Relaxed structures: Rh4CuAl3

In Rh4CuAl3 at 1.5 GPa, every Rh atom was replaced by Co, Ir or Pt. Each began in the structure of Rh4CuAl3, and the atoms and the lattice relaxed at 1.5 GPa within its symmetry.

Rh4CuAl3 (Pmmm), at 1.5 GPa, relaxed in PBEsol (VASP):
{"group": "Pmmm", "cell": {"a": 2.958, "b": 4.17, "c": 8.349}, "sites": [["Al", "1h", 0.5, 0.5, 0.5], ["Al", "2s", 0.5, 0, 0.2441], ["Cu", "1f", 0.5, 0.5, 0], ["Rh", "1a", 0, 0, 0], ["Rh", "1c", 0, 0, 0.5], ["Rh", "2r", 0, 0.5, 0.2543]]}

Rh4CuAl3 (Pmmm), at 1.5 GPa, relaxed in SG4 (VASP):
{"group": "Pmmm", "cell": {"a": 2.957, "b": 4.171, "c": 8.349}, "sites": [["Al", "1h", 0.5, 0.5, 0.5], ["Al", "2s", 0.5, 0, 0.2443], ["Cu", "1f", 0.5, 0.5, 0], ["Rh", "1a", 0, 0, 0], ["Rh", "1c", 0, 0, 0.5], ["Rh", "2r", 0, 0.5, 0.2543]]}

Co4CuAl3 (Pmmm), at 1.5 GPa, spin-polarized, relaxed in PBEsol (VASP):
{"group": "Pmmm", "cell": {"a": 2.819, "b": 3.951, "c": 7.925}, "sites": [["Al", "1h", 0.5, 0.5, 0.5], ["Al", "2s", 0.5, 0, 0.2461], ["Co", "1a", 0, 0, 0], ["Co", "1c", 0, 0, 0.5], ["Co", "2r", 0, 0.5, 0.2515], ["Cu", "1f", 0.5, 0.5, 0]]}

Ir4CuAl3 (Pmmm), at 1.5 GPa, relaxed in PBEsol (VASP):
{"group": "Pmmm", "cell": {"a": 2.972, "b": 4.199, "c": 8.413}, "sites": [["Al", "1h", 0.5, 0.5, 0.5], ["Al", "2s", 0.5, 0, 0.2454], ["Cu", "1f", 0.5, 0.5, 0], ["Ir", "1a", 0, 0, 0], ["Ir", "1c", 0, 0, 0.5], ["Ir", "2r", 0, 0.5, 0.2536]]}

Ir4CuAl3 (Pmmm), at 1.5 GPa, relaxed in r2SCAN (VASP):
{"group": "Pmmm", "cell": {"a": 2.977, "b": 4.209, "c": 8.431}, "sites": [["Al", "1h", 0.5, 0.5, 0.5], ["Al", "2s", 0.5, 0, 0.2455], ["Cu", "1f", 0.5, 0.5, 0], ["Ir", "1a", 0, 0, 0], ["Ir", "1c", 0, 0, 0.5], ["Ir", "2r", 0, 0.5, 0.2543]]}

Pt4CuAl3 (Pmmm), at 1.5 GPa, relaxed in PBEsol (VASP):
{"group": "Pmmm", "cell": {"a": 3.545, "b": 3.951, "c": 7.896}, "sites": [["Al", "1h", 0.5, 0.5, 0.5], ["Al", "2s", 0.5, 0, 0.2371], ["Cu", "1f", 0.5, 0.5, 0], ["Pt", "1a", 0, 0, 0], ["Pt", "1c", 0, 0, 0.5], ["Pt", "2r", 0, 0.5, 0.2529]]}

Pt4CuAl3 (Pmmm), at 1.5 GPa, relaxed in SG4 (VASP):
{"group": "Pmmm", "cell": {"a": 3.547, "b": 3.947, "c": 7.885}, "sites": [["Al", "1h", 0.5, 0.5, 0.5], ["Al", "2s", 0.5, 0, 0.2374], ["Cu", "1f", 0.5, 0.5, 0], ["Pt", "1a", 0, 0, 0], ["Pt", "1c", 0, 0, 0.5], ["Pt", "2r", 0, 0.5, 0.2528]]}

Pt4CuAl3 (Pmmm), at 1.5 GPa, relaxed in r2SCAN (VASP):
{"group": "Pmmm", "cell": {"a": 3.539, "b": 3.975, "c": 7.93}, "sites": [["Al", "1h", 0.5, 0.5, 0.5], ["Al", "2s", 0.5, 0, 0.2378], ["Cu", "1f", 0.5, 0.5, 0], ["Pt", "1a", 0, 0, 0], ["Pt", "1c", 0, 0, 0.5], ["Pt", "2r", 0, 0.5, 0.2536]]}
